Relaxed structures: MgCd5Se6

In MgCd5Se6, every Se atom was replaced by S or Te. Each began in the structure of MgCd5Se6, and the atoms and the lattice relaxed within its symmetry.

MgCd5Se6 (R3), relaxed in OFR2 (VASP):
{"group": "R3", "cell": {"a": 7.423, "c": 20.98}, "sites": [["Cd", "3a", 0, 0, 0.0021], ["Cd", "3a", 0, 0, 0.3322], ["Cd", "9b", 0.0012, 0.6644, 0.1662], ["Mg", "3a", 0, 0, 0.6669], ["Se", "3a", 0, 0, 0.2065], ["Se", "3a", 0, 0, 0.5447], ["Se", "3a", 0, 0, 0.8761], ["Se", "9b", 0.0091, 0.6686, 0.3738]]}

MgCd5S6 (R3), relaxed in OFR2 (VASP):
{"group": "R3", "cell": {"a": 7.121, "c": 20.058}, "sites": [["Cd", "3a", 0, 0, 0.0026], ["Cd", "3a", 0, 0, 0.3325], ["Cd", "9b", 0.001, 0.664, 0.1663], ["Mg", "3a", 0, 0, 0.6667], ["S", "3a", 0, 0, 0.2062], ["S", "3a", 0, 0, 0.545], ["S", "3a", 0, 0, 0.8762], ["S", "9b", 0.0112, 0.6688, 0.3734]]}

MgCd5Te6 (R3), relaxed in OFR2 (VASP):
{"group": "R3", "cell": {"a": 7.927, "c": 22.524}, "sites": [["Cd", "3a", 0, 0, 0.0007], ["Cd", "3a", 0, 0, 0.3326], ["Cd", "9b", 0.0007, 0.6657, 0.1662], ["Mg", "3a", 0, 0, 0.6666], ["Te", "3a", 0, 0, 0.2076], ["Te", "3a", 0, 0, 0.5432], ["Te", "3a", 0, 0, 0.8756], ["Te", "9b", 0.0042, 0.6676, 0.3745]]}

MgCd5S6 (R3), held on the lattice of MgCd5Se6, relaxed in r2SCAN (our DFT code):
{"group": "R3", "cell": {"a": 7.479, "c": 21.119}, "sites": [["Cd", "3a", 0, 0, 0.6668], ["Cd", "3a", 0, 0, 0.9989], ["Cd", "9b", 0.002, 0.6679, 0.1667], ["Mg", "3a", 0, 0, 0.3332], ["S", "3a", 0, 0, 0.1249], ["S", "3a", 0, 0, 0.456], ["S", "3a", 0, 0, 0.7929], ["S", "9b", 0.0009, 0.6749, 0.293]]}

MgCd5S6 (R3), held on the lattice of MgCd5Se6, relaxed in PBEsol (our DFT code):
{"group": "R3", "cell": {"a": 7.423, "c": 20.969}, "sites": [["Cd", "3a", 0, 0, 0.6666], ["Cd", "3a", 0, 0, 0.9992], ["Cd", "9b", 0.0015, 0.6673, 0.1668], ["Mg", "3a", 0, 0, 0.3331], ["S", "3a", 0, 0, 0.1251], ["S", "3a", 0, 0, 0.4567], ["S", "3a", 0, 0, 0.7926], ["S", "9b", 0.0006, 0.6723, 0.2927]]}

MgCd5S6 (R3), held on the lattice of MgCd5Se6, relaxed in OFR2 (VASP):
{"group": "R3", "cell": {"a": 7.423, "c": 20.979}, "sites": [["Cd", "3a", 0, 0, 0.6672], ["Cd", "3a", 0, 0, 0.9988], ["Cd", "9b", 0.0025, 0.6682, 0.1668], ["Mg", "3a", 0, 0, 0.333], ["S", "3a", 0, 0, 0.1247], ["S", "3a", 0, 0, 0.4556], ["S", "3a", 0, 0, 0.793], ["S", "9b", 0.0011, 0.6754, 0.293]]}
